Relaxed structures: CuCl

Biaxial strain was applied to CuCl in the (0001) plane. Positive strain is tensile. The atoms and the rest of the lattice relaxed, so that the only stress is the imposed one.

CuCl (P63mc), -1% biaxial strain in the (0001) plane, relaxed in PBE (GPAW):
{"group": "P6_3mc", "cell": {"a": 3.792, "c": 6.408}, "sites": [["Cl", "2b", "1/3", "2/3", 0.0061], ["Cu", "2b", "1/3", "2/3", 0.3689]]}

CuCl (P63mc), -0.5% biaxial strain in the (0001) plane, relaxed in PBE (GPAW):
{"group": "P6_3mc", "cell": {"a": 3.811, "c": 6.373}, "sites": [["Cl", "2b", "1/3", "2/3", 0.0045], ["Cu", "2b", "1/3", "2/3", 0.3705]]}

CuCl (P63mc), +0.5% biaxial strain in the (0001) plane, relaxed in PBE (GPAW):
{"group": "P6_3mc", "cell": {"a": 3.85, "c": 6.308}, "sites": [["Cl", "2b", "1/3", "2/3", 0.0013], ["Cu", "2b", "1/3", "2/3", 0.3737]]}

CuCl (P63mc), +1% biaxial strain in the (0001) plane, relaxed in PBE (GPAW):
{"group": "P6_3mc", "cell": {"a": 3.869, "c": 6.277}, "sites": [["Cl", "2b", "1/3", "2/3", 0.9997], ["Cu", "2b", "1/3", "2/3", 0.3753]]}

CuCl (P63mc), +1% biaxial strain in the (0001) plane, other dimensions held, relaxed in PBE (GPAW):
{"group": "P6_3mc", "cell": {"a": 3.869, "c": 6.34}, "sites": [["Cl", "2b", "1/3", "2/3", 0.0013], ["Cu", "2b", "1/3", "2/3", 0.3737]]}
